TiWIn6 (C2/m)

This crystal was modelled from TiWGa6 (C2/m; itself made from TaGa3 by substitution) by replacing Ga by In.

Structure relaxed by PBE in the program VASP. Also run on that structure: r2SCAN (VASP). Relaxed separately: the machine-learned potential PET-OMat-S.

Computing times, on virtual CPUs of a shared server
Method | k-points | One run
PBE (VASP) | 10×10×5 | 3 min on 6 CPUs
r2SCAN (VASP) | 10×10×5 | 2.5 min on 12 CPUs
PET-OMat-S | n/a | under 1 s on 1 CPU
One run is the wall time to compute the 8-atom cell from scratch, at fixed geometry with those k-points, plus any analysis of its bands, orbitals and charges, which differs between methods.

The density of states is a broadened average over interpolated bands, and can be 20% or more from the value at the Fermi level itself.

data_TiWIn6
_symmetry_space_group_name_H-M 'C2/m'
_symmetry_Int_Tables_number 12
_cell_length_a 10.34
_cell_length_b 4.244
_cell_length_c 8.375
_cell_angle_alpha 90
_cell_angle_beta 113.8
_cell_angle_gamma 90
loop_
_atom_site_label
_atom_site_fract_x
_atom_site_fract_y
_atom_site_fract_z
Ti1 0 0 0.5
In1 0.5005 0 0.2459
In2 0.2502 0 0.3744
In3 0.7517 0 0.1259
W1 0 0 0

Property | Method and value
Formation energy (eV/atom) | PBE gives 0.265, PET-OMat-S gives 0.257
Volume per atom (Å³) | PBE gives 21.02, PET-OMat-S gives 21.10
Bulk modulus (GPa) | PET-OMat-S gives 76
Density of states at E_F (states/eV per atom) | PBE gives 0.57, r2SCAN gives 0.48

It has no band gap in PBE, and the states at the Fermi level are mainly W d and Ti d.

At 0 K, PET-OMat-S finds no imaginary vibration in a supercell of 64 atoms. In PBE it is unstable against its elements.